Relaxed structures from a DFT study of Zr on Ta's site in Ta3N5 (Cmcm)

They can include metastable forms and reference structures, such as a clean host or a free molecule. Learned potentials proposed many of the starting structures, and made any amorphous part.

A periodic cell (N50Ta29Zr, charge -1), relaxed in r2SCAN:
80
Lattice="0 -10.2616 0 0 0 10.2984 -9.6807 -5.1308 0" pbc="T T T"
Ta -7.744 -11.634 0.622
Ta -3.865 -11.625 0.614
Ta -9.679 -6.513 0.598
Ta -5.811 -6.494 0.615
Ta -1.934 -6.505 0.627
N -5.795 -12.236 0.739
N -3.89 -7.104 0.734
N -0.001 -7.063 0.689
N -7.744 -7.108 0.753
N -1.938 -1.972 0.755
N -7.739 -9.779 1.225
N -3.867 -9.772 1.226
N 0.001 -9.813 1.163
N -5.817 -4.641 1.227
N -1.949 -4.646 1.224
N -7.689 -12.6 2.575
Ta -7.76 -8.245 2.571
Ta -3.892 -8.223 2.571
Zr -0.009 -8.23 2.572
N -5.818 -7.541 2.572
N -2.005 -7.465 2.571
Ta -5.809 -3.091 2.572
Ta -1.944 -3.113 2.57
N -0.005 -2.456 2.572
N -3.872 -2.415 2.572
N -7.731 -9.778 3.923
N -3.862 -9.772 3.919
N -5.812 -4.642 3.921
N -1.946 -4.646 3.921
N -9.674 -14.946 3.984
N -5.795 -12.235 4.404
N -7.745 -7.106 4.386
N -3.89 -7.106 4.406
N -1.939 -1.975 4.387
Ta -7.746 -11.635 4.522
Ta -3.868 -11.624 4.533
N -0.004 -7.064 4.453
Ta -5.814 -6.494 4.531
Ta -1.937 -6.5 4.526
Ta 0 -1.386 4.552
Ta -9.679 -14.043 5.767
Ta -7.737 -8.904 5.765
Ta -3.87 -8.889 5.764
Ta -5.804 -3.76 5.764
Ta -1.938 -3.771 5.766
N -7.736 -13.429 5.915
N -9.675 -8.316 5.912
N -5.806 -8.293 5.915
N -1.935 -8.299 5.919
N -3.865 -3.161 5.913
N -7.727 -10.742 6.381
N -3.871 -10.743 6.373
N -5.809 -5.613 6.373
N -1.955 -5.612 6.379
N -0.001 -0.502 6.398
N -5.795 -12.962 7.721
N -9.672 -12.936 7.724
Ta -7.728 -12.281 7.721
Ta -3.854 -12.283 7.724
N -7.733 -7.836 7.723
N -3.869 -7.831 7.723
Ta -9.666 -7.171 7.723
Ta -5.795 -7.152 7.723
Ta -1.919 -7.15 7.726
N -1.932 -2.706 7.721
N -9.676 -5.634 9.045
N -7.718 -10.744 9.064
N -3.867 -10.744 9.068
N -5.804 -5.613 9.069
N -1.952 -5.612 9.061
N -7.736 -13.433 9.53
N -9.678 -8.32 9.533
N -5.807 -8.295 9.532
N -1.936 -8.299 9.531
N -3.866 -3.161 9.533
Ta -7.741 -8.901 9.675
Ta -3.875 -8.888 9.677
Ta 0.001 -8.911 9.671
Ta -5.808 -3.759 9.678
Ta -1.941 -3.774 9.675

A periodic cell (N50Ta29Zr, charge +1), relaxed in r2SCAN:
80
Lattice="0 -10.2616 0 0 0 10.2984 -9.6807 -5.1308 0" pbc="T T T"
Ta -7.704 -11.65 0.62
Ta -3.846 -11.626 0.631
N -0.002 -7.222 0.628
Ta -9.674 -6.539 0.622
Ta -5.825 -6.495 0.625
Ta -1.969 -6.517 0.622
N -5.79 -12.231 0.731
N -3.891 -7.104 0.729
N -7.738 -7.133 0.772
N -1.94 -2.007 0.767
N -7.761 -9.805 1.214
N -3.865 -9.767 1.229
N -1.917 -4.673 1.213
N -5.818 -4.636 1.227
N -0.01 -10.143 1.851
N -7.689 -12.556 2.572
Ta -7.76 -8.28 2.574
Ta -3.895 -8.218 2.573
Zr -0.007 -8.16 2.572
N -5.799 -7.548 2.574
N -1.997 -7.416 2.573
Ta -5.798 -3.087 2.574
Ta -1.929 -3.147 2.573
N -0.001 -2.623 2.571
N -3.884 -2.413 2.572
N -0.001 -10.163 3.264
N -7.75 -9.805 3.932
N -3.857 -9.767 3.919
N -1.926 -4.672 3.932
N -5.817 -4.636 3.922
N -5.792 -12.232 4.413
N -7.738 -7.134 4.373
N -3.891 -7.106 4.417
N -1.941 -2.005 4.375
Ta -7.707 -11.648 4.53
Ta -3.847 -11.625 4.52
N -0.003 -7.228 4.521
Ta -9.676 -6.524 4.515
Ta -5.828 -6.494 4.523
Ta -1.971 -6.513 4.527
Ta -7.754 -8.888 5.759
Ta -3.907 -8.891 5.756
Ta -5.775 -3.761 5.759
Ta -1.932 -3.753 5.759
N -9.678 -8.252 5.924
N -5.83 -8.29 5.926
N -3.848 -3.157 5.921
N -7.708 -13.438 5.958
Ta -0.001 -8.713 5.976
N -1.967 -8.306 5.963
N 0 -0.402 6.238
N -7.716 -10.733 6.375
N -3.866 -10.736 6.366
N -5.811 -5.606 6.367
N -1.97 -5.601 6.374
N -9.678 -12.879 7.728
N -5.748 -12.913 7.724
Ta -7.587 -12.211 7.727
Ta -3.812 -12.242 7.725
N -7.78 -7.779 7.721
N -3.925 -7.79 7.725
Ta -9.667 -7.066 7.718
Ta -5.845 -7.117 7.722
Ta -2.078 -7.08 7.726
N -1.895 -2.649 7.721
N -7.697 -10.73 9.067
N -3.855 -10.736 9.08
N -5.809 -5.606 9.078
N -1.987 -5.599 9.067
N 0 -0.401 9.205
N -7.71 -13.437 9.494
Ta -0.004 -8.716 9.477
N -9.679 -8.256 9.516
N -5.832 -8.29 9.522
N -1.968 -8.306 9.49
N -3.85 -3.158 9.527
Ta -7.755 -8.888 9.69
Ta -3.91 -8.891 9.688
Ta -5.776 -3.762 9.687
Ta -1.936 -3.754 9.687

A periodic cell (N50Ta29Zr, charge +3), relaxed in r2SCAN:
80
Lattice="0 -10.2616 0 0 0 10.2984 -9.6807 -5.1308 0" pbc="T T T"
Ta -9.676 -6.748 0.548
Ta -7.698 -11.648 0.612
Ta -3.863 -11.612 0.634
N -0.002 -7.222 0.61
Ta -5.807 -6.484 0.625
Ta -1.974 -6.514 0.617
N -5.792 -12.228 0.729
N -3.886 -7.104 0.729
N -7.733 -7.09 0.798
N -1.946 -1.965 0.79
N -7.744 -9.793 1.2
N -3.867 -9.76 1.23
N -1.939 -4.661 1.199
N -5.816 -4.63 1.227
N -0.008 -10.151 1.935
N -7.691 -12.55 2.573
Ta -7.736 -8.289 2.571
Ta -3.899 -8.216 2.574
Zr -0.002 -8.079 2.574
N -5.792 -7.551 2.573
N -1.991 -7.399 2.574
Ta -1.961 -3.16 2.57
Ta -5.795 -3.088 2.574
N -0.003 -2.615 2.57
N -3.889 -2.422 2.572
N -0.004 -10.16 3.194
N -7.735 -9.793 3.947
N -3.857 -9.76 3.918
N -1.935 -4.661 3.948
N -5.815 -4.629 3.922
N -7.735 -7.09 4.346
N -5.793 -12.228 4.415
N -3.889 -7.104 4.416
N -1.946 -1.965 4.353
Ta -7.701 -11.647 4.538
Ta -3.864 -11.612 4.516
N -0.003 -7.222 4.539
Ta -5.811 -6.483 4.523
Ta -1.977 -6.514 4.53
Ta -9.678 -6.74 4.596
Ta -7.718 -8.914 5.778
Ta -3.907 -8.888 5.756
Ta -5.774 -3.759 5.759
Ta -1.969 -3.778 5.779
N -9.677 -8.267 5.902
N -5.833 -8.28 5.921
N -3.847 -3.15 5.919
N -7.707 -13.432 5.953
Ta -0.003 -8.707 5.994
N -1.968 -8.302 5.954
N -9.679 -5.539 6.201
N -7.701 -10.733 6.388
N -3.876 -10.732 6.362
N -5.802 -5.601 6.366
N -1.998 -5.601 6.387
N -5.737 -12.912 7.724
Ta -7.573 -12.233 7.725
Ta -3.805 -12.223 7.724
N -7.801 -7.763 7.723
N -3.935 -7.793 7.724
N 0 -7.745 7.724
Ta -5.852 -7.098 7.723
Ta -2.09 -7.097 7.723
Ta -9.667 -6.992 7.723
N -1.872 -2.633 7.723
N -7.686 -10.734 9.057
N -3.866 -10.733 9.082
N -5.799 -5.602 9.079
N -1.992 -5.602 9.058
N -9.678 -5.54 9.242
N -7.709 -13.433 9.496
Ta -0.006 -8.708 9.453
N -9.678 -8.271 9.54
N -5.834 -8.28 9.527
N -1.969 -8.303 9.495
N -3.849 -3.153 9.528
Ta -7.718 -8.914 9.666
Ta -3.91 -8.888 9.688
Ta -5.777 -3.761 9.687
Ta -1.972 -3.778 9.662

A periodic cell (N50Ta29Zr, atomic moments summing to 0.7 μB), relaxed in r2SCAN:
80
Lattice="0 -10.2616 0 0 0 10.2984 -9.6807 -5.1308 0" pbc="T T T"
Ta -7.714 -11.644 0.621
Ta -3.848 -11.625 0.63
N -0.001 -7.2 0.639
Ta -9.678 -6.501 0.603
Ta -5.826 -6.495 0.623
Ta -1.961 -6.514 0.624
N -5.791 -12.228 0.73
N -3.89 -7.101 0.73
N -7.74 -7.124 0.761
N -1.939 -1.996 0.761
N -7.752 -9.797 1.213
N -3.871 -9.766 1.23
N -1.931 -4.668 1.22
N -5.816 -4.634 1.226
N -9.666 -15.256 1.86
N -7.683 -12.554 2.57
Ta -7.777 -8.264 2.565
Ta -3.897 -8.211 2.574
Zr -0.007 -8.158 2.571
N -5.803 -7.539 2.572
N -2.003 -7.421 2.572
Ta -5.798 -3.081 2.571
Ta -1.92 -3.134 2.582
N -0.005 -2.604 2.575
N -3.881 -2.404 2.572
N -0.006 -10.137 3.298
N -7.743 -9.797 3.926
N -3.863 -9.766 3.919
N -1.928 -4.667 3.933
N -5.817 -4.635 3.919
N -5.793 -12.231 4.412
N -7.74 -7.125 4.378
N -3.891 -7.101 4.412
N -1.945 -2 4.388
Ta -7.717 -11.642 4.526
Ta -3.852 -11.623 4.521
N -0.001 -7.201 4.506
Ta -9.679 -6.506 4.548
Ta -5.829 -6.494 4.522
Ta -1.963 -6.512 4.526
Ta -7.753 -8.885 5.751
Ta -3.9 -8.889 5.758
Ta -5.779 -3.76 5.755
Ta -1.931 -3.754 5.768
N -7.713 -13.438 5.944
Ta -0.001 -8.753 5.945
N -9.678 -8.285 5.918
N -5.823 -8.288 5.921
N -1.962 -8.302 5.943
N -3.857 -3.157 5.919
N -0.006 -0.413 6.302
N -7.717 -10.735 6.373
N -3.866 -10.734 6.368
N -5.804 -5.606 6.367
N -1.974 -5.606 6.377
N -9.68 -12.923 7.723
N -5.761 -12.919 7.723
Ta -3.819 -12.25 7.725
Ta -7.61 -12.224 7.72
N -7.759 -7.794 7.724
N -3.911 -7.797 7.723
Ta -9.664 -7.104 7.727
Ta -5.834 -7.121 7.723
Ta -2.05 -7.092 7.727
N -1.915 -2.674 7.721
N -7.708 -10.734 9.06
N -3.856 -10.735 9.078
N -5.805 -5.604 9.075
N -1.977 -5.603 9.066
N -9.663 -5.544 9.138
N -7.715 -13.432 9.504
Ta -0.005 -8.754 9.494
N -5.824 -8.289 9.528
N -1.963 -8.307 9.505
N -3.857 -3.156 9.528
N 0 -3.157 9.527
Ta -7.759 -8.889 9.677
Ta -3.905 -8.889 9.69
Ta -5.784 -3.758 9.685
Ta -1.934 -3.752 9.696

A periodic cell (N50Ta29Zr, charge +2, atomic moments summing to 0.7 μB), relaxed in r2SCAN:
80
Lattice="0 -10.2616 0 0 0 10.2984 -9.6807 -5.1308 0" pbc="T T T"
Ta -7.703 -11.649 0.618
Ta -3.857 -11.62 0.632
N -0.002 -7.22 0.621
Ta -9.675 -6.639 0.587
Ta -5.814 -6.492 0.625
Ta -1.969 -6.517 0.622
N -5.791 -12.228 0.73
N -3.888 -7.105 0.731
N -7.737 -7.117 0.782
N -1.941 -1.989 0.775
N -7.76 -9.801 1.21
N -3.867 -9.764 1.231
N -1.921 -4.668 1.208
N -5.815 -4.634 1.226
N -0.01 -10.146 1.882
N -7.689 -12.556 2.572
Ta -7.75 -8.286 2.574
Ta -3.897 -8.216 2.575
Zr -0.003 -8.129 2.573
N -5.8 -7.549 2.575
N -1.995 -7.408 2.574
Ta -1.942 -3.154 2.572
Ta -5.797 -3.087 2.573
N -0.001 -2.612 2.569
N -3.882 -2.416 2.573
N -0.001 -10.167 3.23
N -7.75 -9.801 3.939
N -3.858 -9.765 3.92
N -1.922 -4.667 3.938
N -5.816 -4.633 3.921
N -5.792 -12.23 4.413
N -7.74 -7.116 4.364
N -3.891 -7.104 4.416
N -1.94 -1.987 4.368
Ta -7.707 -11.649 4.532
Ta -3.856 -11.62 4.519
N -0.003 -7.225 4.528
Ta -5.819 -6.488 4.525
Ta -1.972 -6.515 4.527
Ta -9.677 -6.617 4.553
Ta -7.742 -8.896 5.766
Ta -3.908 -8.89 5.758
Ta -5.774 -3.762 5.759
Ta -1.946 -3.763 5.766
N -5.833 -8.285 5.924
N -9.678 -8.25 5.905
N -3.846 -3.155 5.92
N -7.708 -13.436 5.956
Ta -0.003 -8.708 5.985
N -1.967 -8.304 5.959
N -9.679 -5.533 6.226
N -7.71 -10.731 6.379
N -3.867 -10.734 6.364
N -5.808 -5.605 6.368
N -1.986 -5.6 6.379
N -9.679 -12.871 7.726
N -5.743 -12.913 7.723
Ta -7.58 -12.218 7.725
Ta -3.81 -12.236 7.724
N -7.791 -7.773 7.722
N -3.93 -7.792 7.725
Ta -5.848 -7.112 7.723
Ta -2.085 -7.084 7.724
Ta -9.668 -7.037 7.72
N -1.883 -2.643 7.723
N -7.689 -10.731 9.064
N -3.857 -10.736 9.08
N -5.808 -5.605 9.079
N -1.991 -5.6 9.065
N -9.68 -5.534 9.22
N -7.711 -13.435 9.493
Ta -0.006 -8.712 9.466
N -9.678 -8.255 9.535
N -5.833 -8.287 9.525
N -1.968 -8.305 9.492
N -3.848 -3.156 9.526
Ta -7.738 -8.899 9.681
Ta -3.91 -8.892 9.687
Ta -5.776 -3.761 9.686
Ta -1.952 -3.765 9.678

A periodic cell (N50Ta29Zr, charge -1), relaxed in r2SCAN:
80
Lattice="0 -10.2616 0 0 0 10.2984 -9.6807 -5.1308 0" pbc="T T T"
Ta -7.747 -11.636 0.621
Ta -3.868 -11.633 0.622
Ta -9.678 -6.502 0.603
Ta -5.806 -6.501 0.623
Ta -1.927 -6.506 0.621
N -0.001 -7.097 0.749
N -5.809 -12.23 0.757
N -7.746 -7.096 0.757
N -3.875 -7.099 0.757
N -1.937 -1.966 0.757
N -7.751 -9.785 1.227
N -3.888 -9.78 1.229
N -0.002 -9.782 1.199
N -1.937 -4.654 1.228
N -5.799 -4.649 1.23
N -0.006 -2.471 2.547
N -7.745 -12.701 2.571
Ta -7.763 -8.251 2.57
Ta -0.015 -8.265 2.587
Ta -3.892 -8.241 2.569
N -5.819 -7.559 2.566
N -1.947 -7.575 2.569
Ta -5.816 -3.11 2.571
Ta -1.946 -3.12 2.57
N -3.874 -2.427 2.566
N -9.678 -14.952 3.852
N -7.725 -9.785 3.921
N -3.87 -9.773 3.925
N -1.95 -4.656 3.919
N -5.801 -4.642 3.926
N -5.796 -12.223 4.37
N -7.747 -7.105 4.373
N -3.89 -7.091 4.37
N -0.003 -7.078 4.357
N -1.94 -1.979 4.375
Ta -7.736 -11.642 4.537
Ta -3.862 -11.625 4.533
Ta -5.82 -6.494 4.533
Ta -1.946 -6.511 4.54
Ta -0.001 -1.361 4.518
Zr -9.676 -13.999 5.801
Ta -7.743 -8.902 5.755
Ta -3.883 -8.883 5.766
Ta -5.79 -3.752 5.769
Ta -1.93 -3.77 5.753
N -7.677 -13.361 5.928
N -9.675 -8.367 5.911
N -5.807 -8.276 5.911
N -1.993 -8.233 5.934
N -3.863 -3.145 5.913
N -0.004 -0.585 6.34
N -7.72 -10.736 6.38
N -3.868 -10.739 6.375
N -5.815 -5.607 6.375
N -1.96 -5.606 6.379
N -5.778 -12.964 7.746
Ta -7.715 -12.272 7.728
Ta -3.849 -12.277 7.728
N -7.736 -7.843 7.726
N -3.888 -7.829 7.747
Ta -9.667 -7.168 7.697
Ta -5.803 -7.146 7.728
Ta -1.938 -7.142 7.73
N -1.929 -2.714 7.725
N -9.672 -12.881 7.779
N -7.723 -10.741 9.079
N -3.866 -10.742 9.073
N -9.674 -5.619 9.056
N -5.805 -5.612 9.073
N -1.948 -5.611 9.079
N -7.733 -13.43 9.543
N -5.813 -8.288 9.548
N -1.941 -8.301 9.541
N -3.862 -3.157 9.549
N -9.678 -8.304 9.55
Ta -7.75 -8.892 9.681
Ta -3.881 -8.89 9.68
Ta -0.001 -8.895 9.667
Ta -5.803 -3.76 9.68
Ta -1.934 -3.763 9.681

A periodic cell (N50Ta29Zr, charge +1), relaxed in r2SCAN:
80
Lattice="0 -10.2616 0 0 0 10.2984 -9.6807 -5.1308 0" pbc="T T T"
Ta -7.664 -11.603 0.594
Ta -3.853 -11.61 0.602
Ta -9.676 -6.497 0.598
Ta -5.82 -6.482 0.604
Ta -2.009 -6.471 0.604
N -5.784 -12.209 0.741
N -3.896 -7.08 0.737
N -7.757 -7.078 0.761
N 0 -7.036 0.759
N -1.924 -1.948 0.763
N -7.707 -9.77 1.193
N -3.886 -9.768 1.214
N -5.795 -4.638 1.212
N -1.982 -4.637 1.195
N -0.001 -9.761 1.327
Ta -0.006 -8.112 2.385
N -7.728 -12.692 2.54
Ta -7.677 -8.296 2.529
N -5.79 -7.568 2.531
N -1.956 -7.55 2.535
Ta -2.019 -3.162 2.53
N 0 -2.54 2.507
N -3.893 -2.438 2.537
Ta -3.882 -8.257 2.553
Ta -5.818 -3.129 2.555
N -7.72 -9.824 3.912
N -3.853 -9.781 3.915
N -5.827 -4.651 3.917
N -1.944 -4.69 3.913
N -7.687 -7.197 4.343
N -0.002 -7.208 4.336
N -1.993 -2.061 4.349
N -5.801 -12.237 4.36
N -3.882 -7.108 4.357
Ta -9.677 -6.976 4.425
Ta -7.725 -11.669 4.527
Ta -3.873 -11.637 4.516
Ta -5.806 -6.506 4.525
Ta -1.954 -6.537 4.529
N -9.663 -5.13 4.745
Ta -7.683 -8.938 5.768
Ta -3.872 -8.888 5.752
Ta -5.809 -3.757 5.756
Ta -1.996 -3.806 5.765
N -9.677 -8.403 5.902
N -5.787 -8.289 5.918
N -3.889 -3.163 5.921
N -7.661 -13.335 5.978
Zr -0.002 -8.665 5.951
N -2.018 -8.201 5.98
N -9.668 -5.672 6.155
N -7.708 -10.75 6.375
N -3.857 -10.744 6.352
N -5.825 -5.614 6.355
N -1.987 -5.618 6.375
Ta -9.669 -7.031 7.631
Ta -3.837 -12.246 7.713
N -7.751 -7.81 7.698
Ta -5.821 -7.117 7.718
N -1.921 -2.673 7.7
N -5.764 -12.946 7.764
Ta -7.66 -12.243 7.766
N -3.91 -7.815 7.767
Ta -2.002 -7.109 7.77
N -9.679 -12.819 7.886
N -7.712 -10.705 9.07
N -3.864 -10.721 9.06
N -9.68 -5.551 9.057
N -5.811 -5.59 9.06
N -1.959 -5.573 9.071
N -5.836 -8.265 9.541
N -9.679 -8.204 9.498
N -3.844 -3.133 9.542
N -7.724 -13.409 9.569
Ta -7.763 -8.842 9.634
N -1.955 -8.281 9.57
Ta -1.927 -3.711 9.636
Ta -3.908 -8.874 9.659
Ta -0.006 -8.831 9.651
Ta -5.781 -3.744 9.66

A periodic cell (N50Ta29Zr, charge +2, atomic moments summing to 0.7 μB), relaxed in r2SCAN:
80
Lattice="0 -10.2616 0 0 0 10.2984 -9.6807 -5.1308 0" pbc="T T T"
Ta -9.676 -6.564 0.639
Ta -7.736 -11.673 0.674
Ta -3.886 -11.634 0.651
Ta -5.79 -6.506 0.655
Ta -1.937 -6.543 0.677
N -5.81 -12.256 0.773
N -7.738 -7.123 0.766
N -3.87 -7.126 0.768
N 0 -7.144 0.772
N -1.943 -1.99 0.769
N -0.001 -9.861 1.197
N -7.713 -9.812 1.255
N -3.861 -9.792 1.263
N -5.819 -4.661 1.262
N -1.973 -4.678 1.254
N -0.001 -2.518 2.519
N -7.707 -12.64 2.628
Ta -7.671 -8.289 2.55
Ta -3.877 -8.252 2.603
Zr -0.006 -8.286 2.608
N -5.789 -7.569 2.577
N -1.979 -7.5 2.623
Ta -2.023 -3.157 2.555
Ta -5.82 -3.126 2.605
N -3.894 -2.442 2.583
N -7.701 -9.776 3.958
N -3.851 -9.776 3.96
N -5.834 -4.644 3.965
N -1.955 -4.643 3.957
N -9.678 -15.092 4.353
N -5.784 -12.232 4.426
N -7.71 -7.143 4.36
N -3.898 -7.107 4.424
Ta -9.675 -6.856 4.41
N -1.967 -2.008 4.367
Ta -7.688 -11.61 4.542
N -0.004 -7.052 4.498
Ta -1.989 -6.476 4.537
Ta -3.867 -11.628 4.564
Ta -5.808 -6.494 4.572
N -9.672 -5.286 5.695
Ta -7.708 -8.901 5.813
Ta -3.886 -8.891 5.795
Ta -5.8 -3.758 5.806
Ta -1.978 -3.768 5.817
Ta -0.004 -8.466 5.946
N -9.677 -8.212 5.946
N -3.87 -3.157 5.945
N -7.698 -13.38 5.976
N -5.809 -8.285 5.953
N -1.981 -8.253 5.983
N -7.707 -10.722 6.417
N -3.859 -10.745 6.401
N -5.817 -5.614 6.405
N -1.996 -5.593 6.415
N -5.777 -12.957 7.773
N -9.679 -12.828 7.801
Ta -3.856 -12.263 7.762
Ta -7.651 -12.236 7.797
N -7.731 -7.854 7.771
N -3.898 -7.827 7.779
Ta -5.805 -7.137 7.765
Ta -2.015 -7.103 7.798
N -1.945 -2.71 7.761
Ta -9.675 -7.284 7.923
N -9.677 -5.634 8.958
N -7.683 -10.751 9.123
N -3.869 -10.755 9.109
N -5.811 -5.625 9.109
N -1.99 -5.617 9.123
N -7.75 -13.444 9.556
N -5.792 -8.31 9.575
N -1.927 -8.313 9.557
N -3.886 -3.178 9.571
N 0 -3.218 9.555
Ta -7.67 -8.918 9.717
Ta -3.864 -8.906 9.716
Ta -0.002 -8.914 9.713
Ta -5.818 -3.779 9.717
Ta -2.014 -3.788 9.724

A periodic cell (N100Ta59Zr, charge -1), relaxed in r2SCAN:
160
Lattice="5.8084 -5.1308 10.2984 5.8084 -5.1308 -10.2984 13.553 5.1308 0" pbc="T T T"
Ta 15.492 -1.362 -9.678
N 13.558 -1.968 -9.538
N 5.808 -4.683 -9.14
Ta 9.685 -3.088 -7.724
Ta 13.553 -3.105 -7.724
N 11.624 -2.413 -7.724
N 15.491 -2.425 -7.724
N 9.668 -4.641 -6.377
N 13.551 -4.644 -6.378
N 15.504 0.488 -6.376
N 5.811 -4.683 -6.307
N 9.695 -1.974 -5.888
N 13.557 -1.968 -5.908
N 17.422 -1.979 -5.906
N 21.3 -1.978 -5.907
Ta 9.678 -6.492 -5.769
Ta 7.741 -1.37 -5.771
Ta 11.618 -1.368 -5.761
Ta 15.491 -1.362 -5.768
Ta 19.361 -1.383 -5.744
Ta 5.808 -3.776 -4.523
Ta 9.681 -3.759 -4.531
Ta 13.555 -3.76 -4.533
Ta 17.423 -3.767 -4.531
Ta 15.49 1.371 -4.531
N 3.869 -3.163 -4.377
N 7.748 -3.161 -4.376
N 11.622 -3.161 -4.383
N 15.489 -3.162 -4.387
N 19.361 -3.181 -4.376
N 13.548 1.965 -4.392
N 9.682 -5.612 -3.929
N 13.554 -5.61 -3.929
N 7.763 -0.473 -3.91
N 11.621 -0.482 -3.919
N 15.488 -0.484 -3.924
N 19.36 -0.497 -3.888
N 11.616 -7.817 -2.587
Ta 9.683 -7.146 -2.572
Ta 13.556 -7.145 -2.573
N 5.808 -2.686 -2.559
N 9.682 -2.696 -2.573
N 13.554 -2.698 -2.575
N 17.419 -2.709 -2.573
N 21.296 -2.705 -2.575
Ta 3.874 -2.016 -2.574
Ta 7.748 -2.014 -2.574
Ta 11.62 -2.021 -2.572
Ta 15.491 -2.02 -2.575
Ta 19.362 -2.029 -2.569
N 11.611 2.423 -2.574
N 15.488 2.426 -2.573
Ta 13.554 3.102 -2.579
N 9.66 -5.604 -1.238
N 13.573 -5.605 -1.238
N 17.431 -5.612 -1.229
N 21.298 -5.615 -1.224
N 3.875 -0.481 -1.219
N 7.747 -0.479 -1.22
N 11.615 -0.486 -1.225
N 15.495 -0.485 -1.226
N 19.356 -0.483 -1.22
N 9.677 -8.293 -0.77
N 13.556 -8.293 -0.772
N 3.871 -3.161 -0.758
N 7.742 -3.157 -0.756
N 11.616 -3.163 -0.759
N 15.488 -3.159 -0.76
N 19.355 -3.166 -0.756
N 13.552 1.95 -0.772
N 9.681 1.97 -0.76
Ta 11.616 -8.907 -0.627
Ta 5.806 -3.761 -0.618
Ta 9.675 -3.763 -0.621
Ta 13.554 -3.764 -0.62
Ta 17.423 -3.763 -0.617
Ta 21.297 -3.76 -0.618
Ta 7.746 1.371 -0.616
Ta 11.613 1.365 -0.618
Ta 15.492 1.366 -0.619
Ta 9.684 -6.5 0.626
Ta 13.55 -6.5 0.623
Ta 17.428 -6.499 0.613
Ta 3.871 -1.362 0.622
Ta 7.744 -1.365 0.62
Ta 11.615 -1.37 0.619
Ta 15.487 -1.369 0.618
Ta 19.358 -1.365 0.618
Ta 13.553 3.748 0.597
N 11.617 -7.064 0.69
N 15.504 -7.105 0.74
N 21.282 -1.975 0.739
N 5.807 -1.964 0.763
N 9.679 -1.963 0.762
N 13.551 -1.964 0.762
N 17.42 -1.972 0.761
N 11.614 3.152 0.758
N 15.492 3.153 0.758
N 5.804 -4.644 1.229
N 9.674 -4.64 1.221
N 13.553 -4.641 1.222
N 17.422 -4.647 1.227
N 21.311 -4.643 1.228
N 3.858 0.49 1.229
N 7.741 0.487 1.23
N 11.611 0.48 1.227
N 15.489 0.481 1.226
Zr 11.616 -8.233 2.575
N 9.62 -7.464 2.574
N 13.614 -7.465 2.575
Ta 5.801 -3.108 2.575
Ta 9.674 -3.112 2.574
Ta 13.55 -3.112 2.575
Ta 17.421 -3.111 2.575
Ta 21.291 -3.09 2.574
N 3.87 -2.426 2.575
N 7.743 -2.427 2.575
N 11.616 -2.432 2.575
N 15.488 -2.429 2.575
N 19.355 -2.416 2.575
Ta 11.618 2.017 2.575
Ta 15.481 2.018 2.575
N 13.553 2.684 2.574
N 5.806 -4.644 3.921
N 9.676 -4.64 3.928
N 13.555 -4.641 3.929
N 17.424 -4.647 3.923
N 11.613 0.48 3.923
N 15.49 0.481 3.924
N 5.807 -1.964 4.387
N 9.679 -1.963 4.388
N 13.551 -1.963 4.388
N 17.42 -1.972 4.389
N 21.283 -1.975 4.41
N 11.616 -7.064 4.46
Ta 9.683 -6.499 4.527
Ta 7.744 -1.365 4.531
Ta 11.614 -1.37 4.531
Ta 15.487 -1.368 4.533
Ta 19.358 -1.365 4.533
Ta 5.807 -3.761 5.767
Ta 9.677 -3.763 5.771
Ta 13.555 -3.764 5.77
Ta 17.424 -3.763 5.767
Ta 15.493 1.366 5.769
N 3.872 -3.161 5.909
N 7.742 -3.157 5.907
N 11.617 -3.163 5.909
N 15.489 -3.159 5.91
N 9.66 -5.605 6.388
N 11.614 -0.487 6.375
N 15.494 -0.485 6.377
N 19.356 -0.483 6.37
N 9.682 -2.696 7.724
N 13.554 -2.698 7.727
Ta 11.62 -2.021 7.723
Ta 15.491 -2.02 7.726
N 19.362 -0.497 9.038
N 11.622 -3.161 9.533
Ta 9.68 -3.759 9.681
